Relaxed structures: Sn2Ge3Si3

In Sn2Ge3Si3, every Si atom was replaced by C or Pb. Each began in the structure of Sn2Ge3Si3, and the atoms and the lattice relaxed within its symmetry.

Sn2Ge3C3 (Pm), relaxed in PBE (VASP):
{"group": "Pm", "cell": {"a": 4.953, "b": 3.347, "c": 8.282, "beta": 91.13}, "sites": [["C", "1a", 0.4913, 0, 0.5124], ["C", "1b", 0.0437, 0.5, 0.297], ["C", "1b", 0.9944, 0.5, 0.6726], ["Ge", "1a", 0.7892, 0, 0.6823], ["Ge", "1b", 0.1032, 0.5, 0.052], ["Ge", "1b", 0.2669, 0.5, 0.5043], ["Sn", "1a", 0.5497, 0, 0.9769], ["Sn", "1a", 0.7617, 0, 0.3026]]}
